Magnetic moments of La3Ni5P (Imma)

The starting structure is that of La3Pd5Si (Imma), with Pd replaced by Ni, and Si replaced by P.

VASP relaxed the atoms and the lattice in PBE, with PBE PAW potentials (P, Ni_pv, La), a 520 eV cutoff, Gaussian smearing of 0.1 eV and 5×5×5 k-points along the computed cell's own vectors. The spins are collinear and spin–orbit coupling is left out, so no moment has an orbital part. An atom's moment is the part within a sphere round it, so the atoms' moments needn't add up to the cell's.

Computing times, on virtual CPUs of a shared Intel Xeon server
Method | k-points | Work | Runs | Total CPU time
PBE (VASP) | 5×5×5 | 1 cell of 18 atoms, relaxed | 5 | 15 h
A total includes any relaxation, mostly from another method's geometry, and further runs for band edges, spin states, other properties or references, whose cells and meshes can differ.

The PBE formation energy is against the pure elements, each relaxed by the same method, and has no fitted corrections. In a test on known compounds, such values lay typically 0.05 eV per atom from measured enthalpies, and over 0.18 in one case of ten. It doesn't show whether the crystal is stable against other compounds.

Property | Method and value
Net spin moment of the 18-atom cell | PBE gives 0.00 μB
Formation energy | PBE gives −0.515 eV/atom
Volume | PBE gives 18.10 Å³ per atom

In PBE the state given has no atom with a moment of 0.1 μB or more, and no gap or one of under 0.1 eV. Its spins started with sizes of 1.5 μB on Ni. The crystal was first relaxed from a start with parallel spins, and two other patterns of signs were then tried at that geometry. Both ended with much the same moments as the first. An order that wasn't tried may lie lower. The relaxation kept the symmetry of the atoms and their starting spins. Any distortions of under 0.02 Å were then averaged out.

The crystal is orthorhombic (Imma). Its 18-atom cell in extended XYZ format, in Å:
18
Lattice="-3.6755 6.4166 3.4537 3.6755 -6.4166 3.4537 3.6755 6.4166 -3.4537" pbc="T T T"
P 3.676 3.208 -0.437
P 0 3.208 3.891
Ni 1.369 4.809 2.977
Ni 1.369 1.607 2.977
Ni 1.369 -1.607 3.93
Ni -1.369 4.809 2.977
Ni 2.306 1.607 0.476
Ni 2.306 4.809 0.476
Ni 2.306 8.024 -0.476
Ni 5.045 1.607 0.476
Ni 1.838 -3.208 1.727
Ni 1.838 3.208 -1.727
La 0 0.507 5.292
La 3.676 -0.507 1.838
La 3.676 5.91 -1.838
La 0 3.208 0.805
La 0 6.924 1.616
La 3.676 3.208 2.649

Spin moments in μB, in the same order of atoms:
PBE: 0.00 0.00 0.00 0.00 0.00 0.00 0.00 0.00 0.00 0.00 0.00 0.00 0.00 0.00 0.00 0.00 0.00 0.00